Relaxed structures: MgCdZnTe3

In MgCdZnTe3, every Te atom was replaced by S or Se. Each began in the structure of MgCdZnTe3, and the atoms and the lattice relaxed within its symmetry.

MgCdZnTe3 (P63mc), relaxed in HSE06 (VASP):
{"group": "P6_3mc", "cell": {"a": 4.508, "c": 22.262}, "sites": [["Cd", "2b", "1/3", "2/3", 0.9992], ["Mg", "2b", "1/3", "2/3", 0.6695], ["Te", "2b", "1/3", "2/3", 0.1264], ["Te", "2b", "1/3", "2/3", 0.4521], ["Te", "2b", "1/3", "2/3", 0.7955], ["Zn", "2b", "1/3", "2/3", 0.3323]]}

MgCdZnTe3 (P63mc), relaxed in SCAN+rVV10 (VASP):
{"group": "P6_3mc", "cell": {"a": 4.473, "c": 22.115}, "sites": [["Cd", "2b", "1/3", "2/3", 0.9989], ["Mg", "2b", "1/3", "2/3", 0.6698], ["Te", "2b", "1/3", "2/3", 0.1261], ["Te", "2b", "1/3", "2/3", 0.4516], ["Te", "2b", "1/3", "2/3", 0.7963], ["Zn", "2b", "1/3", "2/3", 0.3323]]}

MgCdZnTe3 (P63mc), relaxed in BLYP (SIESTA):
{"group": "P6_3mc", "cell": {"a": 4.611, "c": 22.68}, "sites": [["Cd", "2b", "1/3", "2/3", 0.9991], ["Mg", "2b", "1/3", "2/3", 0.6695], ["Te", "2b", "1/3", "2/3", 0.127], ["Te", "2b", "1/3", "2/3", 0.4519], ["Te", "2b", "1/3", "2/3", 0.7957], ["Zn", "2b", "1/3", "2/3", 0.3317]]}

MgCdZnS3 (P63mc), relaxed in HSE06 (VASP):
{"group": "P6_3mc", "cell": {"a": 4.0, "c": 19.622}, "sites": [["Cd", "2b", "1/3", "2/3", 0.9998], ["Mg", "2b", "1/3", "2/3", 0.6698], ["S", "2b", "1/3", "2/3", 0.1294], ["S", "2b", "1/3", "2/3", 0.4504], ["S", "2b", "1/3", "2/3", 0.7948], ["Zn", "2b", "1/3", "2/3", 0.3308]]}

MgCdZnS3 (P63mc), relaxed in PBEsol (GPAW):
{"group": "P6_3mc", "cell": {"a": 3.962, "c": 19.49}, "sites": [["Cd", "2b", "1/3", "2/3", 0.9995], ["Mg", "2b", "1/3", "2/3", 0.67], ["S", "2b", "1/3", "2/3", 0.1281], ["S", "2b", "1/3", "2/3", 0.4503], ["S", "2b", "1/3", "2/3", 0.7959], ["Zn", "2b", "1/3", "2/3", 0.3312]]}

MgCdZnS3 (P63mc), relaxed in SCAN+rVV10 (VASP):
{"group": "P6_3mc", "cell": {"a": 3.958, "c": 19.558}, "sites": [["Cd", "2b", "1/3", "2/3", 0.9998], ["Mg", "2b", "1/3", "2/3", 0.6703], ["S", "2b", "1/3", "2/3", 0.129], ["S", "2b", "1/3", "2/3", 0.4494], ["S", "2b", "1/3", "2/3", 0.7952], ["Zn", "2b", "1/3", "2/3", 0.3312]]}

MgCdZnS3 (P63mc), relaxed in BLYP (SIESTA):
{"group": "P6_3mc", "cell": {"a": 4.085, "c": 20.045}, "sites": [["Cd", "2b", "1/3", "2/3", 0.9993], ["Mg", "2b", "1/3", "2/3", 0.67], ["S", "2b", "1/3", "2/3", 0.1293], ["S", "2b", "1/3", "2/3", 0.4501], ["S", "2b", "1/3", "2/3", 0.7953], ["Zn", "2b", "1/3", "2/3", 0.3309]]}

MgCdZnSe3 (P63mc), relaxed in HSE06 (VASP):
{"group": "P6_3mc", "cell": {"a": 4.191, "c": 20.605}, "sites": [["Cd", "2b", "1/3", "2/3", 0.9997], ["Mg", "2b", "1/3", "2/3", 0.6695], ["Se", "2b", "1/3", "2/3", 0.1285], ["Se", "2b", "1/3", "2/3", 0.4511], ["Se", "2b", "1/3", "2/3", 0.7949], ["Zn", "2b", "1/3", "2/3", 0.3312]]}

MgCdZnSe3 (P63mc), relaxed in PBEsol (GPAW):
{"group": "P6_3mc", "cell": {"a": 4.153, "c": 20.463}, "sites": [["Cd", "2b", "1/3", "2/3", 0.9994], ["Mg", "2b", "1/3", "2/3", 0.6697], ["Se", "2b", "1/3", "2/3", 0.1274], ["Se", "2b", "1/3", "2/3", 0.451], ["Se", "2b", "1/3", "2/3", 0.796], ["Zn", "2b", "1/3", "2/3", 0.3316]]}

MgCdZnSe3 (P63mc), relaxed in SCAN+rVV10 (VASP):
{"group": "P6_3mc", "cell": {"a": 4.152, "c": 20.488}, "sites": [["Cd", "2b", "1/3", "2/3", 0.9999], ["Mg", "2b", "1/3", "2/3", 0.6699], ["Se", "2b", "1/3", "2/3", 0.1285], ["Se", "2b", "1/3", "2/3", 0.4503], ["Se", "2b", "1/3", "2/3", 0.7953], ["Zn", "2b", "1/3", "2/3", 0.331]]}

MgCdZnSe3 (P63mc), relaxed in BLYP (SIESTA):
{"group": "P6_3mc", "cell": {"a": 4.284, "c": 20.957}, "sites": [["Cd", "2b", "1/3", "2/3", 0.9994], ["Mg", "2b", "1/3", "2/3", 0.6697], ["Se", "2b", "1/3", "2/3", 0.129], ["Se", "2b", "1/3", "2/3", 0.4509], ["Se", "2b", "1/3", "2/3", 0.7954], ["Zn", "2b", "1/3", "2/3", 0.3306]]}
